Relaxed structures: YAgCuIn

One point defect at a time was put into YAgCuIn: Cu-on-Y antisite; Cu-on-Ag antisite. The perfect cell has 32 atoms. Its lattice was held, and the atoms relaxed.

YAgCuIn (F-43m), relaxed in r2SCAN+D3(BJ)-ATM:
{"group": "F-43m", "cell": {"a": 6.76}, "sites": [["Ag", "4c", 0.25, 0.25, 0.25], ["Cu", "4d", 0.25, 0.25, 0.75], ["In", "4b", 0, 0, 0.5], ["Y", "4a", 0, 0, 0]]}

A neutral Cu-on-Y antisite in YAgCuIn (F-43m), 32-atom cell, relaxed in r2SCAN:
{"group": "F-43m", "cell": {"a": 13.579}, "sites": [["Ag", "16e", 0.1087, 0.1087, 0.8913], ["Ag", "16e", 0.1271, 0.1271, 0.3729], ["Cu", "4a", 0, 0, 0], ["Cu", "16e", 0.1077, 0.1077, 0.1077], ["Cu", "16e", 0.1252, 0.1252, 0.6252], ["In", "4c", 0.25, 0.25, 0.25], ["In", "4d", 0.25, 0.25, 0.75], ["In", "24f", 0, 0, 0.2563], ["Y", "4b", 0, 0, 0.5], ["Y", "24g", 0.0038, 0.25, 0.75]]}

A neutral Cu-on-Y antisite in YAgCuIn (F-43m), 32-atom cell, relaxed in PBEsol:
{"group": "F-43m", "cell": {"a": 13.448}, "sites": [["Ag", "16e", 0.1097, 0.1097, 0.8903], ["Ag", "16e", 0.1268, 0.1268, 0.3732], ["Cu", "4a", 0, 0, 0], ["Cu", "16e", 0.1082, 0.1082, 0.1082], ["Cu", "16e", 0.1252, 0.1252, 0.6252], ["In", "4c", 0.25, 0.25, 0.25], ["In", "4d", 0.25, 0.25, 0.75], ["In", "24f", 0, 0, 0.2561], ["Y", "4b", 0, 0, 0.5], ["Y", "24g", 0.0033, 0.25, 0.75]]}

A neutral Cu-on-Y antisite in YAgCuIn (F-43m), 32-atom cell, relaxed in r2SCAN+D3(BJ)-ATM:
{"group": "F-43m", "cell": {"a": 13.519}, "sites": [["Ag", "16e", 0.109, 0.109, 0.891], ["Ag", "16e", 0.1271, 0.1271, 0.3729], ["Cu", "4a", 0, 0, 0], ["Cu", "16e", 0.1083, 0.1083, 0.1083], ["Cu", "16e", 0.1252, 0.1252, 0.6252], ["In", "4c", 0.25, 0.25, 0.25], ["In", "4d", 0.25, 0.25, 0.75], ["In", "24f", 0, 0, 0.2563], ["Y", "4b", 0, 0, 0.5], ["Y", "24g", 0.0038, 0.25, 0.75]]}

A neutral Cu-on-Ag antisite in YAgCuIn (F-43m), 32-atom cell, relaxed in r2SCAN:
{"group": "F-43m", "cell": {"a": 13.579}, "sites": [["Ag", "4b", 0, 0, 0.5], ["Ag", "24g", 0.0014, 0.25, 0.25], ["Cu", "4a", 0, 0, 0], ["Cu", "4c", 0.25, 0.25, 0.25], ["Cu", "4d", 0.25, 0.25, 0.75], ["Cu", "24f", 0, 0, 0.252], ["In", "16e", 0.1228, 0.1228, 0.8772], ["In", "16e", 0.1253, 0.1253, 0.3747], ["Y", "16e", 0.1217, 0.1217, 0.1217], ["Y", "16e", 0.1256, 0.1256, 0.6256]]}

A neutral Cu-on-Ag antisite in YAgCuIn (F-43m), 32-atom cell, relaxed in PBEsol:
{"group": "F-43m", "cell": {"a": 13.448}, "sites": [["Ag", "4b", 0, 0, 0.5], ["Ag", "24g", 0.0013, 0.25, 0.25], ["Cu", "4a", 0, 0, 0], ["Cu", "4c", 0.25, 0.25, 0.25], ["Cu", "4d", 0.25, 0.25, 0.75], ["Cu", "24f", 0, 0, 0.2519], ["In", "16e", 0.1228, 0.1228, 0.8772], ["In", "16e", 0.1253, 0.1253, 0.3747], ["Y", "16e", 0.1218, 0.1218, 0.1218], ["Y", "16e", 0.1255, 0.1255, 0.6255]]}

A neutral Cu-on-Ag antisite in YAgCuIn (F-43m), 32-atom cell, relaxed in r2SCAN+D3(BJ)-ATM:
{"group": "F-43m", "cell": {"a": 13.519}, "sites": [["Ag", "4b", 0, 0, 0.5], ["Ag", "24g", 0.0014, 0.25, 0.25], ["Cu", "4a", 0, 0, 0], ["Cu", "4c", 0.25, 0.25, 0.25], ["Cu", "4d", 0.25, 0.25, 0.75], ["Cu", "24f", 0, 0, 0.252], ["In", "16e", 0.1228, 0.1228, 0.8772], ["In", "16e", 0.1254, 0.1254, 0.3746], ["Y", "16e", 0.1218, 0.1218, 0.1218], ["Y", "16e", 0.1256, 0.1256, 0.6256]]}
